Relaxed structures: LaCo2BP

One point defect at a time was put into LaCo2BP: P vacancy; Co vacancy; La vacancy. The perfect cell has 25 atoms. Its lattice was held, and the atoms relaxed.

LaCo2BP (I4mm), relaxed in r2SCAN:
{"group": "I4mm", "cell": {"a": 3.645, "c": 10.897}, "sites": [["B", "2a", 0, 0, 0.3328], ["Co", "4b", 0, 0.5, 0.2606], ["La", "2a", 0, 0, 0.0001], ["P", "2a", 0, 0, 0.6496]]}

LaCo2BP (I4mm), relaxed in PBEsol:
{"group": "I4mm", "cell": {"a": 3.63, "c": 10.659}, "sites": [["B", "2a", 0, 0, 0.3359], ["Co", "4b", 0, 0.5, 0.2607], ["La", "2a", 0, 0, 0.9995], ["P", "2a", 0, 0, 0.647]]}

LaCo2BP (I4mm), relaxed in r2SCAN+rVV10:
{"group": "I4mm", "cell": {"a": 3.637, "c": 10.837}, "sites": [["B", "2a", 0, 0, 0.3337], ["Co", "4b", 0, 0.5, 0.2606], ["La", "2a", 0, 0, 0.9997], ["P", "2a", 0, 0, 0.649]]}

A neutral P vacancy in LaCo2BP (I4mm), 25-atom cell, relaxed in r2SCAN:
{"group": "I4", "cell": {"a": 8.151, "c": 10.897}, "sites": [["B", "2a", 0, 0, 0.939], ["B", "8c", 0.0983, 0.701, 0.4305], ["Co", "4b", 0, 0.5, 0.3588], ["Co", "8c", 0.0968, 0.2008, 0.8592], ["Co", "8c", 0.1005, 0.1978, 0.3633], ["La", "2a", 0, 0, 0.5983], ["La", "8c", 0.1022, 0.6979, 0.0986], ["P", "8c", 0.1059, 0.6988, 0.7525]]}

A neutral P vacancy in LaCo2BP (I4mm), 25-atom cell, relaxed in PBEsol:
{"group": "I4", "cell": {"a": 8.118, "c": 10.659}, "sites": [["B", "2a", 0, 0, 0.9397], ["B", "8c", 0.0984, 0.7009, 0.4338], ["Co", "4b", 0, 0.5, 0.3593], ["Co", "8c", 0.0971, 0.201, 0.8592], ["Co", "8c", 0.0996, 0.1962, 0.3626], ["La", "2a", 0, 0, 0.5989], ["La", "8c", 0.1019, 0.6984, 0.0983], ["P", "8c", 0.1057, 0.6985, 0.7497]]}

A neutral P vacancy in LaCo2BP (I4mm), 25-atom cell, relaxed in r2SCAN+rVV10:
{"group": "I4", "cell": {"a": 8.132, "c": 10.837}, "sites": [["B", "2a", 0, 0, 0.9399], ["B", "8c", 0.0983, 0.7011, 0.4313], ["Co", "4b", 0, 0.5, 0.3589], ["Co", "8c", 0.0968, 0.2008, 0.8592], ["Co", "8c", 0.1002, 0.1974, 0.363], ["La", "2a", 0, 0, 0.5983], ["La", "8c", 0.1019, 0.6984, 0.0985], ["P", "8c", 0.1058, 0.6988, 0.7519]]}

A neutral Co vacancy in LaCo2BP (I4mm), 25-atom cell, relaxed in r2SCAN:
24
Lattice="-1.8225 5.4676 -5.4486 -5.4676 -1.8225 -5.4486 -5.4676 -1.8225 5.4486" pbc="T T T"
Co -7.317 1.774 -8.29
Co -5.519 3.625 -8.308
P -7.307 3.599 -7.066
La -5.468 1.823 -5.495
La -9.091 1.833 -5.375
B -10.935 0 -3.626
B -7.258 0.003 -3.638
B -3.677 3.642 -3.638
B -3.687 -0.009 -3.529
B -7.248 3.654 -3.529
Co -7.29 -1.823 -2.827
Co -9.086 0.049 -2.841
Co -5.468 -0.019 -2.77
Co -7.227 1.825 -2.842
Co -3.708 1.82 -2.842
Co -5.467 3.664 -2.77
P -1.826 1.639 -1.828
P -9.109 2.006 -1.828
P -9.096 -1.776 -1.617
P -5.468 1.823 -1.565
La -3.615 -0.016 -0.042
La -0.03 0.016 -0.042
La -7.312 -0.01 0.074
Co -5.416 0.02 2.589

A neutral Co vacancy in LaCo2BP (I4mm), 25-atom cell, relaxed in PBEsol:
24
Lattice="-1.8152 5.4455 -5.3295 -5.4455 -1.8152 -5.3295 -5.4455 -1.8152 5.3295" pbc="T T T"
Co -7.285 1.762 -8.107
Co -5.5 3.606 -8.129
P -7.278 3.584 -6.881
La -5.446 1.815 -5.368
La -9.049 1.823 -5.259
B -10.891 0 -3.59
B -7.228 0 -3.592
B -3.664 3.631 -3.592
B -3.652 -0.008 -3.459
Co -7.261 -1.815 -2.764
Co -9.051 0.053 -2.778
Co -7.193 1.811 -2.779
Co -3.698 1.819 -2.779
Co -5.444 -0.018 -2.71
Co -5.447 3.649 -2.71
P -1.818 1.599 -1.79
P -9.073 2.031 -1.79
P -9.058 -1.769 -1.552
P -5.446 1.815 -1.493
La -3.602 -0.016 -0.026
La -0.029 0.016 -0.026
La -7.288 -0.007 0.07
B -5.424 -1.808 1.87
Co -5.391 0.025 2.53

A neutral Co vacancy in LaCo2BP (I4mm), 25-atom cell, relaxed in r2SCAN+rVV10:
24
Lattice="-1.8184 5.4551 -5.4185 -5.4551 -1.8184 -5.4185 -5.4551 -1.8184 5.4185" pbc="T T T"
Co -5.506 3.616 -8.263
Co -7.3 1.77 -8.243
P -7.29 3.592 -7.021
La -5.455 1.818 -5.461
La -9.069 1.829 -5.345
B -10.91 0 -3.617
B -7.242 0.002 -3.628
B -3.668 3.635 -3.628
B -3.672 -0.008 -3.515
B -7.238 3.645 -3.515
Co -7.274 -1.818 -2.812
Co -9.066 0.049 -2.825
Co -5.455 -0.018 -2.756
Co -7.21 1.819 -2.826
Co -3.7 1.817 -2.826
Co -5.456 3.655 -2.756
P -1.822 1.631 -1.814
P -9.088 2.006 -1.814
P -9.075 -1.774 -1.603
P -5.455 1.818 -1.549
La -3.609 -0.016 -0.034
La -0.028 0.016 -0.034
La -7.297 -0.01 0.074
Co -5.404 0.021 2.574

A neutral La vacancy in LaCo2BP (I4mm), 25-atom cell, relaxed in r2SCAN:
{"group": "I4", "cell": {"a": 8.151, "c": 10.897}, "sites": [["B", "2a", 0, 0, 0.3374], ["B", "8c", 0.1005, 0.7005, 0.8311], ["Co", "4b", 0, 0.5, 0.2615], ["Co", "8c", 0.0986, 0.1981, 0.7582], ["Co", "8c", 0.099, 0.1991, 0.2622], ["La", "8c", 0.1218, 0.6906, 0.4997], ["P", "2a", 0, 0, 0.6424], ["P", "8c", 0.1005, 0.6996, 0.1528]]}

A neutral La vacancy in LaCo2BP (I4mm), 25-atom cell, relaxed in PBEsol:
{"group": "I4", "cell": {"a": 8.118, "c": 10.659}, "sites": [["B", "2a", 0, 0, 0.342], ["B", "8c", 0.1009, 0.7003, 0.8339], ["Co", "4b", 0, 0.5, 0.2612], ["Co", "8c", 0.0985, 0.1981, 0.7586], ["Co", "8c", 0.0987, 0.1988, 0.2621], ["La", "8c", 0.116, 0.6917, 0.4994], ["P", "2a", 0, 0, 0.6402], ["P", "8c", 0.1007, 0.7002, 0.1495]]}

A neutral La vacancy in LaCo2BP (I4mm), 25-atom cell, relaxed in r2SCAN+rVV10:
{"group": "I4", "cell": {"a": 8.132, "c": 10.837}, "sites": [["B", "2a", 0, 0, 0.3387], ["B", "8c", 0.1005, 0.7005, 0.8321], ["Co", "4b", 0, 0.5, 0.2613], ["Co", "8c", 0.0985, 0.1981, 0.7583], ["Co", "8c", 0.0989, 0.1991, 0.2623], ["La", "8c", 0.1207, 0.6907, 0.4994], ["P", "2a", 0, 0, 0.6418], ["P", "8c", 0.1006, 0.7, 0.152]]}
